Relaxed structures: YTe

The crystal structure of YTe was changed from P-6m2 to rocksalt, zinc blende or NiAs type. The composition was held, and the atoms and the lattice relaxed within each structure's symmetry.

YTe (P-6m2), relaxed in PBE (VASP):
{"group": "P-6m2", "cell": {"a": 4.11, "c": 4.046}, "sites": [["Te", "1d", "1/3", "2/3", 0.5], ["Y", "1a", 0, 0, 0]]}

YTe (Fm-3m), unstable to distortion according to a learned potential, relaxed in PBE (VASP):
{"group": "Fm-3m", "cell": {"a": 6.169}, "sites": [["Te", "4b", 0, 0, 0.5], ["Y", "4a", 0, 0, 0]]}

YTe (F-43m), relaxed in PBE (VASP):
{"group": "F-43m", "cell": {"a": 6.865}, "sites": [["Te", "4d", 0.25, 0.25, 0.75], ["Y", "4a", 0, 0, 0]]}

YTe (P63/mmc), relaxed in PBE (VASP):
{"group": "P6_3/mmc", "cell": {"a": 4.244, "c": 7.618}, "sites": [["Te", "2c", "1/3", "2/3", 0.25], ["Y", "2a", 0, 0, 0]]}
